Relaxed structures: TaNb3V2N6

Biaxial strain was applied to TaNb3V2N6 in the (0001) plane. Positive strain is tensile. The atoms and the rest of the lattice relaxed, so that the only stress is the imposed one.

TaNb3V2N6 (P3m1), -0.75% biaxial strain in the (0001) plane, relaxed in r2SCAN (VASP):
{"group": "P3m1", "cell": {"a": 2.87, "c": 16.848}, "sites": [["N", "1c", "2/3", "1/3", 0.0121], ["N", "1c", "2/3", "1/3", 0.1666], ["N", "1c", "2/3", "1/3", 0.3211], ["N", "1c", "2/3", "1/3", 0.4946], ["N", "1c", "2/3", "1/3", 0.6663], ["N", "1c", "2/3", "1/3", 0.8392], ["Nb", "1a", 0, 0, 0.4074], ["Nb", "1a", 0, 0, 0.7532], ["Nb", "1a", 0, 0, 0.9258], ["Ta", "1a", 0, 0, 0.5804], ["V", "1a", 0, 0, 0.0894], ["V", "1a", 0, 0, 0.2438]]}

TaNb3V2N6 (P3m1), -0.75% biaxial strain in the (0001) plane, relaxed in PBE (VASP):
{"group": "P3m1", "cell": {"a": 2.879, "c": 16.891}, "sites": [["N", "1c", "2/3", "1/3", 0.0118], ["N", "1c", "2/3", "1/3", 0.1666], ["N", "1c", "2/3", "1/3", 0.3214], ["N", "1c", "2/3", "1/3", 0.4945], ["N", "1c", "2/3", "1/3", 0.6665], ["N", "1c", "2/3", "1/3", 0.8392], ["Nb", "1a", 0, 0, 0.4074], ["Nb", "1a", 0, 0, 0.7533], ["Nb", "1a", 0, 0, 0.9257], ["Ta", "1a", 0, 0, 0.5804], ["V", "1a", 0, 0, 0.0893], ["V", "1a", 0, 0, 0.2438]]}

TaNb3V2N6 (P3m1), +0.75% biaxial strain in the (0001) plane, relaxed in r2SCAN (VASP):
{"group": "P3m1", "cell": {"a": 2.913, "c": 16.764}, "sites": [["N", "1c", "2/3", "1/3", 0.0114], ["N", "1c", "2/3", "1/3", 0.1666], ["N", "1c", "2/3", "1/3", 0.3218], ["N", "1c", "2/3", "1/3", 0.4948], ["N", "1c", "2/3", "1/3", 0.6662], ["N", "1c", "2/3", "1/3", 0.8391], ["Nb", "1a", 0, 0, 0.4076], ["Nb", "1a", 0, 0, 0.7531], ["Nb", "1a", 0, 0, 0.9257], ["Ta", "1a", 0, 0, 0.5804], ["V", "1a", 0, 0, 0.0893], ["V", "1a", 0, 0, 0.2439]]}

TaNb3V2N6 (P3m1), +0.75% biaxial strain in the (0001) plane, relaxed in PBE (VASP):
{"group": "P3m1", "cell": {"a": 2.922, "c": 16.804}, "sites": [["N", "1c", "2/3", "1/3", 0.0111], ["N", "1c", "2/3", "1/3", 0.1666], ["N", "1c", "2/3", "1/3", 0.3221], ["N", "1c", "2/3", "1/3", 0.4948], ["N", "1c", "2/3", "1/3", 0.6665], ["N", "1c", "2/3", "1/3", 0.839], ["Nb", "1a", 0, 0, 0.4076], ["Nb", "1a", 0, 0, 0.7532], ["Nb", "1a", 0, 0, 0.9256], ["Ta", "1a", 0, 0, 0.5805], ["V", "1a", 0, 0, 0.0892], ["V", "1a", 0, 0, 0.2439]]}

TaNb3V2N6 (P3m1), +1.5% biaxial strain in the (0001) plane, relaxed in r2SCAN (VASP):
{"group": "P3m1", "cell": {"a": 2.935, "c": 16.724}, "sites": [["N", "1c", "2/3", "1/3", 0.0111], ["N", "1c", "2/3", "1/3", 0.1666], ["N", "1c", "2/3", "1/3", 0.3221], ["N", "1c", "2/3", "1/3", 0.4949], ["N", "1c", "2/3", "1/3", 0.6662], ["N", "1c", "2/3", "1/3", 0.839], ["Nb", "1a", 0, 0, 0.4077], ["Nb", "1a", 0, 0, 0.7531], ["Nb", "1a", 0, 0, 0.9256], ["Ta", "1a", 0, 0, 0.5805], ["V", "1a", 0, 0, 0.0893], ["V", "1a", 0, 0, 0.2439]]}

TaNb3V2N6 (P3m1), +1.5% biaxial strain in the (0001) plane, relaxed in PBE (VASP):
{"group": "P3m1", "cell": {"a": 2.944, "c": 16.764}, "sites": [["N", "1c", "2/3", "1/3", 0.0107], ["N", "1c", "2/3", "1/3", 0.1666], ["N", "1c", "2/3", "1/3", 0.3225], ["N", "1c", "2/3", "1/3", 0.4949], ["N", "1c", "2/3", "1/3", 0.6665], ["N", "1c", "2/3", "1/3", 0.8389], ["Nb", "1a", 0, 0, 0.4077], ["Nb", "1a", 0, 0, 0.7532], ["Nb", "1a", 0, 0, 0.9255], ["Ta", "1a", 0, 0, 0.5805], ["V", "1a", 0, 0, 0.0892], ["V", "1a", 0, 0, 0.244]]}

TaNb3V2N6 (P3m1), +1.5% biaxial strain in the (0001) plane, other dimensions held, relaxed in r2SCAN (VASP):
{"group": "P3m1", "cell": {"a": 2.935, "c": 16.805}, "sites": [["N", "1c", "2/3", "1/3", 0.0111], ["N", "1c", "2/3", "1/3", 0.1666], ["N", "1c", "2/3", "1/3", 0.3221], ["N", "1c", "2/3", "1/3", 0.495], ["N", "1c", "2/3", "1/3", 0.6662], ["N", "1c", "2/3", "1/3", 0.8389], ["Nb", "1a", 0, 0, 0.4077], ["Nb", "1a", 0, 0, 0.7531], ["Nb", "1a", 0, 0, 0.9255], ["Ta", "1a", 0, 0, 0.5805], ["V", "1a", 0, 0, 0.0893], ["V", "1a", 0, 0, 0.2439]]}

TaNb3V2N6 (P3m1), +1.5% biaxial strain in the (0001) plane, other dimensions held, relaxed in PBE (VASP):
{"group": "P3m1", "cell": {"a": 2.944, "c": 16.847}, "sites": [["N", "1c", "2/3", "1/3", 0.0107], ["N", "1c", "2/3", "1/3", 0.1666], ["N", "1c", "2/3", "1/3", 0.3225], ["N", "1c", "2/3", "1/3", 0.4949], ["N", "1c", "2/3", "1/3", 0.6664], ["N", "1c", "2/3", "1/3", 0.8389], ["Nb", "1a", 0, 0, 0.4077], ["Nb", "1a", 0, 0, 0.7532], ["Nb", "1a", 0, 0, 0.9255], ["Ta", "1a", 0, 0, 0.5805], ["V", "1a", 0, 0, 0.0892], ["V", "1a", 0, 0, 0.244]]}
